Relaxed structures: Ge2SeTe

In Ge2SeTe at 1.5 GPa, every Ge atom was replaced by Cd, Sn or Pb. Each began in the structure of Ge2SeTe, and the atoms and the lattice relaxed at 1.5 GPa within its symmetry.

Ge2SeTe (P4/mmm), at 1.5 GPa, relaxed in PBEsol (VASP):
{"group": "P4/mmm", "cell": {"a": 4.033, "c": 5.702}, "sites": [["Ge", "1a", 0, 0, 0], ["Ge", "1d", 0.5, 0.5, 0.5], ["Se", "1b", 0, 0, 0.5], ["Te", "1c", 0.5, 0.5, 0]]}

Cd2SeTe (P4/mmm), at 1.5 GPa, relaxed in r2SCAN (VASP):
{"group": "P4/mmm", "cell": {"a": 4.141, "c": 5.866}, "sites": [["Cd", "1a", 0, 0, 0], ["Cd", "1d", 0.5, 0.5, 0.5], ["Se", "1b", 0, 0, 0.5], ["Te", "1c", 0.5, 0.5, 0]]}

Cd2SeTe (P4/mmm), at 1.5 GPa, relaxed in PBEsol (VASP):
{"group": "P4/mmm", "cell": {"a": 4.089, "c": 5.809}, "sites": [["Cd", "1a", 0, 0, 0], ["Cd", "1d", 0.5, 0.5, 0.5], ["Se", "1b", 0, 0, 0.5], ["Te", "1c", 0.5, 0.5, 0]]}

Cd2SeTe (P4/mmm), at 1.5 GPa, relaxed in LDA (CP2K):
{"group": "P4/mmm", "cell": {"a": 4.068, "c": 5.762}, "sites": [["Cd", "1a", 0, 0, 0], ["Cd", "1d", 0.5, 0.5, 0.5], ["Se", "1b", 0, 0, 0.5], ["Te", "1c", 0.5, 0.5, 0]]}

Sn2SeTe (P4/mmm), at 1.5 GPa, relaxed in r2SCAN (VASP):
{"group": "P4/mmm", "cell": {"a": 4.347, "c": 6.148}, "sites": [["Se", "1b", 0, 0, 0.5], ["Sn", "1a", 0, 0, 0], ["Sn", "1d", 0.5, 0.5, 0.5], ["Te", "1c", 0.5, 0.5, 0]]}

Sn2SeTe (P4/mmm), at 1.5 GPa, relaxed in PBEsol (VASP):
{"group": "P4/mmm", "cell": {"a": 4.296, "c": 6.077}, "sites": [["Se", "1b", 0, 0, 0.5], ["Sn", "1a", 0, 0, 0], ["Sn", "1d", 0.5, 0.5, 0.5], ["Te", "1c", 0.5, 0.5, 0]]}

Sn2SeTe (P4/mmm), at 1.5 GPa, relaxed in LDA (CP2K):
{"group": "P4/mmm", "cell": {"a": 4.266, "c": 6.033}, "sites": [["Se", "1b", 0, 0, 0.5], ["Sn", "1a", 0, 0, 0], ["Sn", "1d", 0.5, 0.5, 0.5], ["Te", "1c", 0.5, 0.5, 0]]}

Pb2SeTe (P4/mmm), at 1.5 GPa, relaxed in r2SCAN (VASP):
{"group": "P4/mmm", "cell": {"a": 4.459, "c": 6.307}, "sites": [["Pb", "1a", 0, 0, 0], ["Pb", "1d", 0.5, 0.5, 0.5], ["Se", "1b", 0, 0, 0.5], ["Te", "1c", 0.5, 0.5, 0]]}

Pb2SeTe (P4/mmm), at 1.5 GPa, relaxed in PBEsol (VASP):
{"group": "P4/mmm", "cell": {"a": 4.401, "c": 6.227}, "sites": [["Pb", "1a", 0, 0, 0], ["Pb", "1d", 0.5, 0.5, 0.5], ["Se", "1b", 0, 0, 0.5], ["Te", "1c", 0.5, 0.5, 0]]}

Pb2SeTe (P4/mmm), at 1.5 GPa, relaxed in LDA (CP2K):
{"group": "P4/mmm", "cell": {"a": 4.34, "c": 6.137}, "sites": [["Pb", "1a", 0, 0, 0], ["Pb", "1d", 0.5, 0.5, 0.5], ["Se", "1b", 0, 0, 0.5], ["Te", "1c", 0.5, 0.5, 0]]}
